Relaxed structures: CoPdAu2In

A uniaxial stress strained CoPdAu2In along [0001]. Positive strain is tensile. Indices refer to the conventional cell of the ordered crystal (P3m1). The atoms and the rest of the lattice relaxed, so that the only stress is the imposed one.

CoPdAu2In (P3m1), spin-polarized, relaxed in HSE06:
{"group": "P3m1", "cell": {"a": 4.344, "c": 5.659}, "sites": [["Au", "1a", 0, 0, 0.066], ["Au", "1b", "1/3", "2/3", 0.833], ["Co", "1c", "2/3", "1/3", 0.1907], ["In", "1a", 0, 0, 0.5682], ["Pd", "1b", "1/3", "2/3", 0.3421]]}

CoPdAu2In (P3m1), spin-polarized, relaxed in HISS:
{"group": "P3m1", "cell": {"a": 4.345, "c": 5.642}, "sites": [["Au", "1a", 0, 0, 0.0646], ["Au", "1b", "1/3", "2/3", 0.8345], ["Co", "1c", "2/3", "1/3", 0.19], ["In", "1a", 0, 0, 0.5665], ["Pd", "1b", "1/3", "2/3", 0.3443]]}

CoPdAu2In (P3m1), -2% uniaxial strain along [0001], spin-polarized, relaxed in r2SCAN:
{"group": "P3m1", "cell": {"a": 4.339, "c": 5.56}, "sites": [["Au", "1a", 0, 0, 0.9314], ["Au", "1c", "2/3", "1/3", 0.1692], ["Co", "1b", "1/3", "2/3", 0.809], ["In", "1a", 0, 0, 0.4291], ["Pd", "1c", "2/3", "1/3", 0.6614]]}

CoPdAu2In (P3m1), -2% uniaxial strain along [0001], spin-polarized, relaxed in PBEsol:
{"group": "P3m1", "cell": {"a": 4.274, "c": 5.503}, "sites": [["Au", "1a", 0, 0, 0.9329], ["Au", "1c", "2/3", "1/3", 0.1708], ["Co", "1b", "1/3", "2/3", 0.7981], ["In", "1a", 0, 0, 0.4315], ["Pd", "1c", "2/3", "1/3", 0.6668]]}

CoPdAu2In (P3m1), -2% uniaxial strain along [0001], spin-polarized, relaxed in HSE06:
{"group": "P3m1", "cell": {"a": 4.372, "c": 11.09}, "sites": [["Au", "1a", 0, 0, 0.4667], ["Au", "1a", 0, 0, 0.9667], ["Au", "1c", "2/3", "1/3", 0.0828], ["Au", "1c", "2/3", "1/3", 0.5828], ["Co", "1b", "1/3", "2/3", 0.4052], ["Co", "1b", "1/3", "2/3", 0.9051], ["In", "1a", 0, 0, 0.2159], ["In", "1a", 0, 0, 0.7159], ["Pd", "1c", "2/3", "1/3", 0.3295], ["Pd", "1c", "2/3", "1/3", 0.8295]]}

CoPdAu2In (P3m1), -2% uniaxial strain along [0001], spin-polarized, relaxed in HISS:
{"group": "P3m1", "cell": {"a": 4.372, "c": 11.056}, "sites": [["Au", "1a", 0, 0, 0.4675], ["Au", "1a", 0, 0, 0.9675], ["Au", "1c", "2/3", "1/3", 0.0819], ["Au", "1c", "2/3", "1/3", 0.5819], ["Co", "1b", "1/3", "2/3", 0.4056], ["Co", "1b", "1/3", "2/3", 0.9055], ["In", "1a", 0, 0, 0.2168], ["In", "1a", 0, 0, 0.7168], ["Pd", "1c", "2/3", "1/3", 0.3283], ["Pd", "1c", "2/3", "1/3", 0.8283]]}

CoPdAu2In (P3m1), -1% uniaxial strain along [0001], spin-polarized, relaxed in r2SCAN:
{"group": "P3m1", "cell": {"a": 4.324, "c": 5.617}, "sites": [["Au", "1a", 0, 0, 0.9319], ["Au", "1c", "2/3", "1/3", 0.1698], ["Co", "1b", "1/3", "2/3", 0.8085], ["In", "1a", 0, 0, 0.4291], ["Pd", "1c", "2/3", "1/3", 0.6608]]}

CoPdAu2In (P3m1), -1% uniaxial strain along [0001], spin-polarized, relaxed in PBEsol:
{"group": "P3m1", "cell": {"a": 4.26, "c": 5.559}, "sites": [["Au", "1a", 0, 0, 0.9331], ["Au", "1c", "2/3", "1/3", 0.171], ["Co", "1b", "1/3", "2/3", 0.7982], ["In", "1a", 0, 0, 0.4314], ["Pd", "1c", "2/3", "1/3", 0.6663]]}

CoPdAu2In (P3m1), -1% uniaxial strain along [0001], spin-polarized, relaxed in HSE06:
{"group": "P3m1", "cell": {"a": 4.359, "c": 5.602}, "sites": [["Au", "1a", 0, 0, 0.0663], ["Au", "1b", "1/3", "2/3", 0.8338], ["Co", "1c", "2/3", "1/3", 0.1902], ["In", "1a", 0, 0, 0.5682], ["Pd", "1b", "1/3", "2/3", 0.3415]]}

CoPdAu2In (P3m1), -1% uniaxial strain along [0001], spin-polarized, relaxed in HISS:
{"group": "P3m1", "cell": {"a": 4.358, "c": 5.585}, "sites": [["Au", "1a", 0, 0, 0.9351], ["Au", "1c", "2/3", "1/3", 0.1646], ["Co", "1b", "1/3", "2/3", 0.8106], ["In", "1a", 0, 0, 0.4335], ["Pd", "1c", "2/3", "1/3", 0.6562]]}

CoPdAu2In (P3m1), +1% uniaxial strain along [0001], spin-polarized, relaxed in r2SCAN:
{"group": "P3m1", "cell": {"a": 4.292, "c": 5.73}, "sites": [["Au", "1a", 0, 0, 0.067], ["Au", "1b", "1/3", "2/3", 0.8287], ["Co", "1c", "2/3", "1/3", 0.1927], ["In", "1a", 0, 0, 0.5709], ["Pd", "1b", "1/3", "2/3", 0.3408]]}

CoPdAu2In (P3m1), +1% uniaxial strain along [0001], spin-polarized, relaxed in PBEsol:
{"group": "P3m1", "cell": {"a": 4.233, "c": 5.671}, "sites": [["Au", "1a", 0, 0, 0.9337], ["Au", "1c", "2/3", "1/3", 0.1718], ["Co", "1b", "1/3", "2/3", 0.7981], ["In", "1a", 0, 0, 0.4314], ["Pd", "1c", "2/3", "1/3", 0.665]]}

CoPdAu2In (P3m1), +1% uniaxial strain along [0001], spin-polarized, relaxed in HSE06:
{"group": "P3m1", "cell": {"a": 4.33, "c": 5.715}, "sites": [["Au", "1a", 0, 0, 0.9345], ["Au", "1c", "2/3", "1/3", 0.1678], ["Co", "1b", "1/3", "2/3", 0.8088], ["In", "1a", 0, 0, 0.4318], ["Pd", "1c", "2/3", "1/3", 0.6572]]}

CoPdAu2In (P3m1), +1% uniaxial strain along [0001], spin-polarized, relaxed in HISS:
{"group": "P3m1", "cell": {"a": 4.331, "c": 11.395}, "sites": [["Au", "1a", 0, 0, 0.4678], ["Au", "1a", 0, 0, 0.9678], ["Au", "1c", "2/3", "1/3", 0.0833], ["Au", "1c", "2/3", "1/3", 0.5833], ["Co", "1b", "1/3", "2/3", 0.4047], ["Co", "1b", "1/3", "2/3", 0.9047], ["In", "1a", 0, 0, 0.2166], ["In", "1a", 0, 0, 0.7166], ["Pd", "1c", "2/3", "1/3", 0.3275], ["Pd", "1c", "2/3", "1/3", 0.8275]]}

CoPdAu2In (P3m1), +2% uniaxial strain along [0001], spin-polarized, relaxed in r2SCAN:
{"group": "P3m1", "cell": {"a": 4.275, "c": 5.787}, "sites": [["Au", "1a", 0, 0, 0.0663], ["Au", "1b", "1/3", "2/3", 0.8278], ["Co", "1c", "2/3", "1/3", 0.1935], ["In", "1a", 0, 0, 0.5709], ["Pd", "1b", "1/3", "2/3", 0.3415]]}

CoPdAu2In (P3m1), +2% uniaxial strain along [0001], spin-polarized, relaxed in PBEsol:
{"group": "P3m1", "cell": {"a": 4.22, "c": 5.727}, "sites": [["Au", "1a", 0, 0, 0.0659], ["Au", "1b", "1/3", "2/3", 0.8277], ["Co", "1c", "2/3", "1/3", 0.2023], ["In", "1a", 0, 0, 0.5687], ["Pd", "1b", "1/3", "2/3", 0.3355]]}

CoPdAu2In (P3m1), +2% uniaxial strain along [0001], spin-polarized, relaxed in HSE06:
{"group": "P3m1", "cell": {"a": 4.312, "c": 5.771}, "sites": [["Au", "1a", 0, 0, 0.935], ["Au", "1c", "2/3", "1/3", 0.1688], ["Co", "1b", "1/3", "2/3", 0.8081], ["In", "1a", 0, 0, 0.4316], ["Pd", "1c", "2/3", "1/3", 0.6565]]}

CoPdAu2In (P3m1), +2% uniaxial strain along [0001], spin-polarized, relaxed in HISS:
{"group": "P3m1", "cell": {"a": 4.313, "c": 11.508}, "sites": [["Au", "1a", 0, 0, 0.4681], ["Au", "1a", 0, 0, 0.9681], ["Au", "1c", "2/3", "1/3", 0.0838], ["Au", "1c", "2/3", "1/3", 0.5838], ["Co", "1b", "1/3", "2/3", 0.4044], ["Co", "1b", "1/3", "2/3", 0.9044], ["In", "1a", 0, 0, 0.2165], ["In", "1a", 0, 0, 0.7165], ["Pd", "1c", "2/3", "1/3", 0.3272], ["Pd", "1c", "2/3", "1/3", 0.8272]]}

CoPdAu2In (P3m1), +2% uniaxial strain along [0001], other dimensions held, spin-polarized, relaxed in r2SCAN:
{"group": "P3m1", "cell": {"a": 4.309, "c": 5.787}, "sites": [["Au", "1a", 0, 0, 0.9326], ["Au", "1c", "2/3", "1/3", 0.1716], ["Co", "1b", "1/3", "2/3", 0.8078], ["In", "1a", 0, 0, 0.4289], ["Pd", "1c", "2/3", "1/3", 0.659]]}

CoPdAu2In (P3m1), +2% uniaxial strain along [0001], other dimensions held, spin-polarized, relaxed in PBEsol:
{"group": "P3m1", "cell": {"a": 4.247, "c": 5.727}, "sites": [["Au", "1a", 0, 0, 0.9332], ["Au", "1c", "2/3", "1/3", 0.1716], ["Co", "1b", "1/3", "2/3", 0.7992], ["In", "1a", 0, 0, 0.4311], ["Pd", "1c", "2/3", "1/3", 0.6649]]}

CoPdAu2In (P3m1), +2% uniaxial strain along [0001], other dimensions held, spin-polarized, relaxed in HSE06:
{"group": "P3m1", "cell": {"a": 4.345, "c": 5.771}, "sites": [["Au", "1a", 0, 0, 0.0658], ["Au", "1b", "1/3", "2/3", 0.8321], ["Co", "1c", "2/3", "1/3", 0.1907], ["In", "1a", 0, 0, 0.5682], ["Pd", "1b", "1/3", "2/3", 0.3432]]}

CoPdAu2In (P3m1), +2% uniaxial strain along [0001], other dimensions held, spin-polarized, relaxed in HISS:
{"group": "P3m1", "cell": {"a": 4.345, "c": 5.754}, "sites": [["Au", "1a", 0, 0, 0.0645], ["Au", "1b", "1/3", "2/3", 0.8334], ["Co", "1c", "2/3", "1/3", 0.19], ["In", "1a", 0, 0, 0.5667], ["Pd", "1b", "1/3", "2/3", 0.3455]]}
